Cubic Ag2PdAl from first principles

Ag2PdAl was derived from Li2PdAl (F-43m) by replacing Li by Ag.

How was it computed?
VASP relaxed the cell in PBEsol, with PBE PAW potentials (Al, Pd, Ag), a 520 eV cutoff, Gaussian smearing of 0.1 eV. A copy was also relaxed with the machine-learned potential PET-MAD-S 1.6.

Computing times, on virtual CPUs of a shared server
Method | k-points | One run
PBEsol (VASP) | 11×11×11 | 30 s on 1 CPU
r2SCAN (VASP) | 11×11×11 | 2.1 min on 1 CPU
PET-MAD-S 1.6 | n/a | under 1 s on 1 CPU
One run is the wall time to compute the 4-atom cell from scratch, at fixed geometry with those k-points, plus any analysis of its bands, orbitals and charges, which differs between methods.

PBEsol: This metal's shear constants change too much with the k-mesh or smearing to give. The plasma energy is the unscreened one, from the bands' slopes on the Fermi surface, which was sampled on a fine grid of its own, and not on the k-mesh. It is not the plasmon's energy, which is shifted by transitions between bands. Among metals that have been measured, Drude fits to optical data mostly come within 10% of such values for simple and noble metals. They are up to about 40% lower for transition metals and their compounds, and lower still for strongly correlated ones. The product ρλ of resistivity and mean free path follows from the Fermi surface alone, which was sampled on a fine grid of its own, and not on the k-mesh. It assumes one mean free path λ for all electrons, and gives neither ρ nor λ by itself. The smaller it is, the less resistivity a thin film's or wire's surfaces add. As a guide to real films it is rough: among metals that have been measured, fits to resistivity against thickness match it for some, and are larger for most, at times tenfold.

What does the calculation predict?
Property | PBEsol | PET-MAD-S 1.6
Formation energy (eV/atom) | −0.299 | −0.246
Volume per atom (Å³) | 15.47 | 15.94
Drude plasma energy (mean over directions), in eV | 8.58 | n/a
Resistivity times mean free path, ρλ (mean over directions), in 10⁻¹⁶ Ω m² | 7.9 | n/a

It has no band gap in PBEsol. Local-orbital vdW-DF in the program SIESTA disagrees on the volume per atom, giving 17.30 Å³.

What is known of its stability?
At 0 K, PET-MAD-S 1.6 finds almost no stiffness against one strain.

Where are the atoms?
The crystal is cubic (F-43m). Its primitive cell in JSON:
{"lattice_angstrom": [[0.0, 3.1392, 3.1392], [3.1392, 0.0, 3.1392], [3.1392, 3.1392, 0.0]], "species": ["Ag", "Ag", "Al", "Pd"], "fractional": [[0.75, 0.75, 0.75], [0.5, 0.5, 0.5], [0.0, 0.0, 0.0], [0.25, 0.25, 0.25]]}